Crystal record: CdMg2ZnSe4 (P-42m)

This crystal was modelled from CdZn3Se4 (P-43m) by replacing 66.7% of the Zn by Mg in an ordered pattern.

How was it computed?
Structure relaxed by PBE in the program VASP. Also run on that structure: the hybrid HSE06 (VASP), PBEsol+D3(BJ) (Quantum ESPRESSO) and all-electron WC (Elk).

Computing times, on virtual CPUs of a shared server
Method | k-points | One run
PBE (VASP) | 4×4×4 | not given
PBEsol+D3(BJ) (Quantum ESPRESSO) | 4×4×4 | 3 min on 2 CPUs
WC (Elk) | 4×4×4 | not given
HSE06 (VASP) | 3×3×3 | not given
One run is the wall time to compute the 8-atom cell from scratch, at fixed geometry with those k-points, plus any analysis of its bands, orbitals and charges, which differs between methods.

Where are the atoms?
{"space_group": "P-42m (No. 111)", "abc_angstrom": [5.994, 5.994, 5.951], "angles": [90, 90, 90], "sites": [["Mg", "2f", 0, 0.5, 0.5], ["Zn", "1d", 0.5, 0.5, 0], ["Se", "4n", 0.262, 0.262, 0.2499], ["Cd", "1a", 0, 0, 0]]}

Mg has 4 Se at 2.59 Å; Zn has 4 Se at 2.51 Å; Cd has 4 Se at 2.67 Å.

What is known of its stability?
At 0 K, PBE finds no imaginary vibration at the zone centre. Its PBE energy of mixing from CdZn3Se4 and CdMg3Se4 in the P-43m structure is +5 meV/atom.

What does the calculation predict?
Property | Method and value
Band gap (eV) | PBE gives 1.56, HSE06 gives 2.55, PBEsol+D3(BJ) gives 1.43, WC gives 1.41
Formation energy (eV/atom) | PBE gives −0.949
Volume per atom (Å³) | PBE gives 26.73
Mean static permittivity | PBE gives 9.0
Bulk modulus (GPa) | PBE gives 48
Harmonic-mean electron mass (m_e) | PBE gives 0.138, PBEsol+D3(BJ) gives 0.129
Harmonic-mean hole mass (m_e) | PBE gives 0.35, PBEsol+D3(BJ) gives 0.33
Mean electronic permittivity | PBE gives 5.86
Shear modulus (GPa) | PBE gives 18
Debye temperature from elasticity (K) | PBE gives 231

In PBE the gap is direct; the valence edge is mainly Se p; the conduction edge is mainly Se s, Cd s and Zn s.